Relaxed structures: VZrCN

In VZrCN, every V atom was replaced by Cr or Hf. Each began in the structure of VZrCN, and the atoms and the lattice relaxed within its symmetry.

VZrCN (P4/mmm), unstable to distortion according to a learned potential, relaxed in PBE (CP2K) (doubtful):
{"group": "P4/mmm", "cell": {"a": 3.178, "c": 4.343}, "sites": [["C", "1b", 0, 0, 0.5], ["N", "1c", 0.5, 0.5, 0], ["V", "1a", 0, 0, 0], ["Zr", "1d", 0.5, 0.5, 0.5]]}

CrZrCN (P4/mmm), spin-polarized, not the ground state, unstable to distortion according to a learned potential, relaxed in PBEsol (GPAW):
{"group": "P4/mmm", "cell": {"a": 3.171, "c": 4.3}, "sites": [["C", "1b", 0, 0, 0.5], ["Cr", "1a", 0, 0, 0], ["N", "1c", 0.5, 0.5, 0], ["Zr", "1d", 0.5, 0.5, 0.5]]}

HfZrCN (P4/mmm), relaxed in PBE (CP2K):
{"group": "P4/mmm", "cell": {"a": 3.261, "c": 4.605}, "sites": [["C", "1b", 0, 0, 0.5], ["Hf", "1a", 0, 0, 0], ["N", "1c", 0.5, 0.5, 0], ["Zr", "1d", 0.5, 0.5, 0.5]]}

CrZrCN (P4/mmm), held on the lattice of VZrCN, spin-polarized, relaxed in PBEsol (GPAW):
{"group": "P4/mmm", "cell": {"a": 3.148, "c": 4.31}, "sites": [["C", "1b", 0, 0, 0.5], ["Cr", "1a", 0, 0, 0], ["N", "1c", 0.5, 0.5, 0], ["Zr", "1d", 0.5, 0.5, 0.5]]}
